Relaxed structures: GaAlO3

In a sheet of GaAlO3, every Ga atom was replaced by Sc or In. Each began in the structure of GaAlO3, and the atoms and the in-plane lattice relaxed within its symmetry.

A sheet of GaAlO3, relaxed in LAK (VASP):
5
Lattice="-1.4986 2.5956 0 -1.4986 -2.5956 0 0 0 17.25" pbc="T T F"
O 0 0 6.357
Ga -1.499 0.865 7.068
O -1.499 0.865 8.865
Al -1.499 -0.865 10.131
O 0 0 10.754

A sheet of ScAlO3, unstable to distortion according to a learned potential, relaxed in PBEsol (Quantum ESPRESSO):
5
Lattice="-1.5555 2.6941 0 -1.5555 -2.6941 0 0 0 17.5892" pbc="T T F"
O 0 0 6.537
Sc -1.555 0.898 7.267
O -1.555 0.898 9.159
Al -1.555 -0.898 10.413
O 0 0 11.007

A sheet of ScAlO3, unstable to distortion according to a learned potential, relaxed in LAK (VASP):
5
Lattice="-1.5702 2.7197 0 -1.5702 -2.7197 0 0 0 17.5892" pbc="T T F"
O 0 0 6.512
Sc -1.57 0.907 7.248
O -1.57 0.907 9.168
Al -1.57 -0.907 10.443
O 0 0 11.013

A sheet of InAlO3, relaxed in PBEsol (Quantum ESPRESSO):
5
Lattice="-1.5497 2.6842 0 -1.5497 -2.6842 0 0 0 17.6646" pbc="T T F"
O 0 0 6.335
In -1.55 0.895 7.302
O -1.55 0.895 9.303
Al -1.55 -0.895 10.508
O 0 0 11.13

A sheet of InAlO3, relaxed in LAK (VASP):
5
Lattice="-1.5702 2.7197 0 -1.5702 -2.7197 0 0 0 17.6646" pbc="T T F"
O 0 0 6.339
In -1.57 0.907 7.282
O -1.57 0.907 9.303
Al -1.57 -0.907 10.533
O 0 0 11.12

A sheet of InAlO3, held on the lattice of GaAlO3, relaxed in PBEsol (Quantum ESPRESSO):
5
Lattice="-1.4862 2.5741 0 -1.4862 -2.5741 0 0 0 17.25" pbc="T T F"
O 0 0 5.957
In -1.486 0.858 7.027
O -1.486 0.858 9.026
Al -1.486 -0.858 10.248
O 0 0 10.918

A sheet of InAlO3, held on the lattice of GaAlO3, relaxed in LAK (VASP):
5
Lattice="-1.4983 2.5952 0 -1.4983 -2.5952 0 0 0 17.25" pbc="T T F"
O 0 0 5.949
In -1.498 0.865 7.011
O -1.498 0.865 9.029
Al -1.498 -0.865 10.275
O 0 0 10.911
